Relaxed structures: Al2PAs

In Al2PAs, a fraction x of the P atoms was replaced by N. Every composition used one cell of 12 atoms with 3 of these sites, and the atoms and the lattice relaxed.

Al2PAs (P3m1), relaxed in rVV10 (Quantum ESPRESSO):
{"group": "P3m1", "cell": {"a": 3.977, "c": 6.552}, "sites": [["Al", "1b", "1/3", "2/3", 0.0083], ["Al", "1c", "2/3", "1/3", 0.4917], ["As", "1c", "2/3", "1/3", 0.873], ["P", "1b", "1/3", "2/3", 0.375]]}

Al2PAs (P3m1), relaxed in SCAN (VASP):
{"group": "P3m1", "cell": {"a": 3.928, "c": 6.463}, "sites": [["Al", "1b", "1/3", "2/3", 0.0072], ["Al", "1c", "2/3", "1/3", 0.4924], ["As", "1c", "2/3", "1/3", 0.8732], ["P", "1b", "1/3", "2/3", 0.3753]]}

Al6P2NAs3 (P31m), relaxed in r2SCAN (VASP):
{"group": "P31m", "cell": {"a": 6.574, "c": 6.225}, "sites": [["Al", "1a", 0, 0, 0.066], ["Al", "2b", "1/3", "2/3", 0.9986], ["Al", "3c", 0, 0.2853, 0.478], ["As", "3c", 0, 0.3162, 0.8718], ["N", "1a", 0, 0, 0.377], ["P", "2b", "1/3", "2/3", 0.3772]]}

Al6P2NAs3 (P31m), relaxed in rVV10 (Quantum ESPRESSO):
{"group": "P31m", "cell": {"a": 6.656, "c": 6.313}, "sites": [["Al", "1a", 0, 0, 0.9332], ["Al", "2b", "1/3", "2/3", 0.0011], ["Al", "3c", 0, 0.2859, 0.522], ["As", "3c", 0, 0.3161, 0.1281], ["N", "1a", 0, 0, 0.6228], ["P", "2b", "1/3", "2/3", 0.6237]]}

Al6P2NAs3 (P31m), relaxed in SCAN (VASP):
{"group": "P31m", "cell": {"a": 6.564, "c": 6.218}, "sites": [["Al", "1a", 0, 0, 0.9324], ["Al", "2b", "1/3", "2/3", 0.0023], ["Al", "3c", 0, 0.2852, 0.5217], ["As", "3c", 0, 0.3156, 0.1282], ["N", "1a", 0, 0, 0.6221], ["P", "2b", "1/3", "2/3", 0.6235]]}

Al6P2NAs3 (P31m), relaxed in LDA (CP2K):
{"group": "P31m", "cell": {"a": 6.52, "c": 6.174}, "sites": [["Al", "1a", 0, 0, 0.9328], ["Al", "2b", "1/3", "2/3", 0.0022], ["Al", "3c", 0, 0.715, 0.5223], ["As", "3c", 0, 0.6847, 0.1282], ["N", "1a", 0, 0, 0.6224], ["P", "2b", "1/3", "2/3", 0.6225]]}

Al6PN2As3 (P31m), relaxed in PBE (VASP):
{"group": "P31m", "cell": {"a": 6.389, "c": 6.081}, "sites": [["Al", "1a", 0, 0, 0.0089], ["Al", "2b", "1/3", "2/3", 0.9395], ["Al", "3c", 0, 0.6152, 0.5361], ["As", "3c", 0, 0.6489, 0.1307], ["N", "2b", "1/3", "2/3", 0.6236], ["P", "1a", 0, 0, 0.6204]]}

Al6PN2As3 (P31m), relaxed in LDA (CP2K):
{"group": "P31m", "cell": {"a": 6.284, "c": 5.983}, "sites": [["Al", "1a", 0, 0, 0.9897], ["Al", "2b", "1/3", "2/3", 0.0602], ["Al", "3c", 0, 0.3858, 0.4642], ["As", "3c", 0, 0.3517, 0.8694], ["N", "2b", "1/3", "2/3", 0.3765], ["P", "1a", 0, 0, 0.38]]}

Al2NAs (P3m1), relaxed in r2SCAN (VASP):
{"group": "P3m1", "cell": {"a": 3.529, "c": 5.902}, "sites": [["Al", "1b", "1/3", "2/3", 0.9455], ["Al", "1c", "2/3", "1/3", 0.5472], ["As", "1c", "2/3", "1/3", 0.1337], ["N", "1b", "1/3", "2/3", 0.6257]]}

Al2NAs (P3m1), relaxed in SCAN (VASP):
{"group": "P3m1", "cell": {"a": 3.524, "c": 5.899}, "sites": [["Al", "1b", "1/3", "2/3", 0.0546], ["Al", "1c", "2/3", "1/3", 0.4527], ["As", "1c", "2/3", "1/3", 0.8664], ["N", "1b", "1/3", "2/3", 0.3743]]}

Al2NAs (P3m1), relaxed in LDA (CP2K):
{"group": "P3m1", "cell": {"a": 3.496, "c": 5.862}, "sites": [["Al", "1b", "1/3", "2/3", 0.9448], ["Al", "1c", "2/3", "1/3", 0.5487], ["As", "1c", "2/3", "1/3", 0.1337], ["N", "1b", "1/3", "2/3", 0.6248]]}
